Relaxed structures: LiBiF6

In LiBiF6, one Bi atom in 4 was replaced by Mo, Sn or Hf. All runs used one cell of 32 atoms, in which the atoms and the lattice relaxed.

LiBiF6 (R-3), relaxed in PBE (VASP):
{"group": "R-3", "cell": {"a": 5.382, "c": 14.188}, "sites": [["Bi", "3a", 0, 0, 0], ["F", "18f", 0.0021, 0.617, 0.7495], ["Li", "3b", 0, 0, 0.5]]}

Mo substituting for Bi in LiBiF6 (R-3), 1 in 4, spin-polarized, relaxed in PBE (VASP):
{"group": "R-3", "cell": {"a": 10.793, "c": 14.121}, "sites": [["Bi", "9e", 0, 0.5, 0], ["F", "18f", 0.002, 0.8059, 0.7522], ["F", "18f", 0.003, 0.3074, 0.751], ["F", "18f", 0.025, 0.859, 0.4168], ["F", "18f", 0.0282, 0.1527, 0.9235], ["Li", "3b", 0, 0, 0.5], ["Li", "9d", 0, 0.5, 0.5], ["Mo", "3a", 0, 0, 0]]}

Sn substituting for Bi in LiBiF6 (R-3), 1 in 4, spin-polarized, relaxed in PBE (VASP):
{"group": "R-3", "cell": {"a": 10.825, "c": 14.156}, "sites": [["Bi", "9e", 0, 0.5, 0], ["F", "18f", 0.001, 0.8059, 0.748], ["F", "18f", 0.0042, 0.6968, 0.2479], ["F", "18f", 0.026, 0.8583, 0.4157], ["F", "18f", 0.0378, 0.1661, 0.918], ["Li", "3b", 0, 0, 0.5], ["Li", "9d", 0, 0.5, 0.5], ["Sn", "3a", 0, 0, 0]]}

Hf substituting for Bi in LiBiF6 (R-3), 1 in 4, spin-polarized, relaxed in PBE (VASP):
{"group": "R-3", "cell": {"a": 10.923, "c": 14.143}, "sites": [["Bi", "9e", 0, 0.5, 0], ["F", "18f", 0.0013, 0.8037, 0.747], ["F", "18f", 0.0061, 0.7004, 0.2467], ["F", "18f", 0.0277, 0.8595, 0.4155], ["F", "18f", 0.0499, 0.1684, 0.9177], ["Hf", "3a", 0, 0, 0], ["Li", "3b", 0, 0, 0.5], ["Li", "9d", 0, 0.5, 0.5]]}
